Relaxed structures: Ag2InSbSe4

The Ag and In atoms of Ag2InSbSe4 were arranged in different patterns on the sites that they share. All patterns used one cell of 16 atoms with 6 of these sites, and the atoms and the lattice relaxed.

Ag2InSbSe4 (C2), relaxed in HSE06 (VASP):
{"group": "C2", "cell": {"a": 8.778, "b": 12.344, "c": 6.208, "beta": 134.96}, "sites": [["Ag", "2a", 0, 0.0001, 0], ["Ag", "2b", 0, 0.25, 0.5], ["In", "2a", 0, 0.5, 0], ["Sb", "2b", 0, 0.7501, 0.5], ["Se", "4c", 0.2377, 0.3799, 0.9867], ["Se", "4c", 0.2493, 0.12, 0.5116]]}

Ag2InSbSe4 (C2), relaxed in PBEsol (VASP):
{"group": "C2", "cell": {"a": 8.646, "b": 12.26, "c": 6.115, "beta": 134.98}, "sites": [["Ag", "2a", 0, 0, 0], ["Ag", "2b", 0, 0.2501, 0.5], ["In", "2a", 0, 0.5, 0], ["Sb", "2b", 0, 0.75, 0.5], ["Se", "4c", 0.2376, 0.3802, 0.9763], ["Se", "4c", 0.2387, 0.1198, 0.5012]]}

Ag2InSbSe4 (C2), relaxed in r2SCAN (VASP):
{"group": "C2", "cell": {"a": 8.759, "b": 12.32, "c": 6.194, "beta": 134.98}, "sites": [["Ag", "2a", 0, 0, 0], ["Ag", "2b", 0, 0.25, 0.5], ["In", "2a", 0, 0.5, 0], ["Sb", "2b", 0, 0.75, 0.5], ["Se", "4c", 0.2369, 0.3803, 0.9816], ["Se", "4c", 0.2448, 0.1197, 0.5078]]}

Ag2InSbSe4 (Fmm2), relaxed in HSE06 (VASP):
{"group": "Fmm2", "cell": {"a": 8.19, "b": 9.742, "c": 11.382}, "sites": [["Ag", "8b", 0.25, 0.25, 0.0083], ["In", "4a", 0, 0, 0.2519], ["Sb", "4a", 0, 0, 0.7758], ["Se", "8c", 0, 0.2308, 0.359], ["Se", "8d", 0.2342, 0, 0.6165]]}

Ag2InSbSe4 (Fmm2), relaxed in PBEsol (VASP):
{"group": "Fmm2", "cell": {"a": 8.25, "b": 9.745, "c": 10.681}, "sites": [["Ag", "8b", 0.25, 0.25, 0.0104], ["In", "4a", 0, 0, 0.2457], ["Sb", "4a", 0, 0, 0.7859], ["Se", "8c", 0, 0.2313, 0.3622], ["Se", "8d", 0.2311, 0, 0.6093]]}

Ag2InSbSe4 (Fmm2), relaxed in r2SCAN (VASP):
{"group": "Fmm2", "cell": {"a": 8.213, "b": 9.8, "c": 11.096}, "sites": [["Ag", "8b", 0.25, 0.25, 0.0108], ["In", "4a", 0, 0, 0.2492], ["Sb", "4a", 0, 0, 0.7803], ["Se", "8c", 0, 0.2306, 0.3592], ["Se", "8d", 0.2327, 0, 0.6129]]}

Ag2InSbSe4 (Aem2), relaxed in PBEsol (VASP):
{"group": "Aem2", "cell": {"a": 8.098, "b": 8.345, "c": 13.036}, "sites": [["Ag", "4a", 0, 0, 0.4701], ["Ag", "4c", 0.2304, 0.25, 0.7568], ["In", "4b", 0.5, 0, 0.0251], ["Sb", "4c", 0.3014, 0.25, 0.2346], ["Se", "4c", 0.0486, 0.25, 0.355], ["Se", "4c", 0.4525, 0.25, 0.9077], ["Se", "8d", 0.2204, 0.0147, 0.623]]}

Ag2InSbSe4 (Aem2), relaxed in r2SCAN (VASP):
{"group": "Aem2", "cell": {"a": 8.212, "b": 8.326, "c": 13.334}, "sites": [["Ag", "4a", 0, 0, 0.4712], ["Ag", "4c", 0.2281, 0.25, 0.7586], ["In", "4b", 0.5, 0, 0.0242], ["Sb", "4c", 0.3003, 0.25, 0.2336], ["Se", "4c", 0.0546, 0.25, 0.3519], ["Se", "4c", 0.4514, 0.25, 0.9103], ["Se", "8d", 0.2249, 0.0122, 0.6227]]}

Ag2InSbSe4 (Ama2), relaxed in HSE06 (VASP):
{"group": "Ama2", "cell": {"a": 8.348, "b": 8.514, "c": 13.206}, "sites": [["Ag", "4a", 0, 0, 0.0212], ["Ag", "4b", 0.25, 0.2747, 0.7422], ["In", "4a", 0, 0, 0.4775], ["Sb", "4b", 0.25, 0.2895, 0.2608], ["Se", "4b", 0.25, 0.0461, 0.1473], ["Se", "4b", 0.25, 0.048, 0.5906], ["Se", "8c", 0.0105, 0.2385, 0.8778]]}

Ag2InSbSe4 (Ama2), relaxed in PBEsol (VASP):
{"group": "Ama2", "cell": {"a": 8.364, "b": 8.264, "c": 12.927}, "sites": [["Ag", "4a", 0, 0, 0.024], ["Ag", "4b", 0.25, 0.2811, 0.7463], ["In", "4a", 0, 0, 0.4762], ["Sb", "4b", 0.25, 0.3007, 0.2585], ["Se", "4b", 0.25, 0.0457, 0.1419], ["Se", "4b", 0.25, 0.0572, 0.593], ["Se", "8c", 0.0171, 0.2291, 0.8777]]}

Ag2InSbSe4 (Ama2), relaxed in r2SCAN (VASP):
{"group": "Ama2", "cell": {"a": 8.326, "b": 8.367, "c": 13.209}, "sites": [["Ag", "4a", 0, 0, 0.0231], ["Ag", "4b", 0.25, 0.2887, 0.7417], ["In", "4a", 0, 0, 0.4773], ["Sb", "4b", 0.25, 0.3043, 0.263], ["Se", "4b", 0.25, 0.0585, 0.5906], ["Se", "4b", 0.25, 0.0593, 0.1449], ["Se", "8c", 0.0166, 0.234, 0.8774]]}
